Relaxed structures: Li3VO4

In Li3VO4, every V atom was replaced by P or Nb. Each began in the structure of Li3VO4, and the atoms and the lattice relaxed within its symmetry.

Li3VO4 (Pnma), relaxed in LDA (SIESTA):
{"group": "Pnma", "cell": {"a": 10.796, "b": 6.284, "c": 4.879}, "sites": [["Li", "4c", 0.08, 0.75, 0.2973], ["Li", "8d", 0.1671, 0.0015, 0.6958], ["O", "4c", 0.065, 0.75, 0.7111], ["O", "4c", 0.0869, 0.25, 0.833], ["O", "8d", 0.1612, 0.0259, 0.2913], ["V", "4c", 0.0856, 0.25, 0.1838]]}

Li3PO4 (Pnma), relaxed in LDA (SIESTA):
{"group": "Pnma", "cell": {"a": 10.364, "b": 6.052, "c": 4.833}, "sites": [["Li", "4c", 0.077, 0.75, 0.29], ["Li", "8d", 0.164, 0.0012, 0.6995], ["O", "4c", 0.0532, 0.75, 0.7052], ["O", "4c", 0.09, 0.25, 0.8699], ["O", "8d", 0.1594, 0.0401, 0.2966], ["P", "4c", 0.0882, 0.25, 0.1915]]}

Li3NbO4 (Pnma), relaxed in PBEsol (VASP):
{"group": "Pnma", "cell": {"a": 11.041, "b": 6.481, "c": 5.168}, "sites": [["Li", "4c", 0.0848, 0.75, 0.3189], ["Li", "8d", 0.1689, 0.0062, 0.679], ["Nb", "4c", 0.0834, 0.25, 0.1781], ["O", "4c", 0.0745, 0.75, 0.7057], ["O", "4c", 0.0826, 0.25, 0.8173], ["O", "8d", 0.1641, 0.0172, 0.2923]]}

Li3NbO4 (Pnma), held on the lattice of Li3VO4, relaxed in r2SCAN (VASP):
{"group": "Pnma", "cell": {"a": 10.799, "b": 6.297, "c": 5.051}, "sites": [["Li", "4c", 0.0858, 0.75, 0.3229], ["Li", "8d", 0.1703, 0.0067, 0.6734], ["Nb", "4c", 0.0825, 0.25, 0.1721], ["O", "4c", 0.079, 0.75, 0.7128], ["O", "4c", 0.0818, 0.25, 0.8032], ["O", "8d", 0.1652, 0.012, 0.2885]]}

Li3NbO4 (Pnma), held on the lattice of Li3VO4, relaxed in PBEsol (VASP):
{"group": "Pnma", "cell": {"a": 10.825, "b": 6.307, "c": 5.048}, "sites": [["Li", "4c", 0.0849, 0.75, 0.3224], ["Li", "8d", 0.1703, 0.0075, 0.6736], ["Nb", "4c", 0.082, 0.25, 0.1718], ["O", "4c", 0.079, 0.75, 0.7136], ["O", "4c", 0.0821, 0.25, 0.8034], ["O", "8d", 0.1645, 0.0125, 0.2875]]}

Li3NbO4 (Pnma), held on the lattice of Li3VO4, relaxed in LDA (SIESTA):
{"group": "Pnma", "cell": {"a": 10.793, "b": 6.294, "c": 4.868}, "sites": [["Li", "4c", 0.087, 0.75, 0.3133], ["Li", "8d", 0.1707, 0.0056, 0.68], ["Nb", "4c", 0.0813, 0.25, 0.1738], ["O", "4c", 0.0818, 0.25, 0.7912], ["O", "4c", 0.0819, 0.75, 0.7204], ["O", "8d", 0.1646, 0.01, 0.284]]}
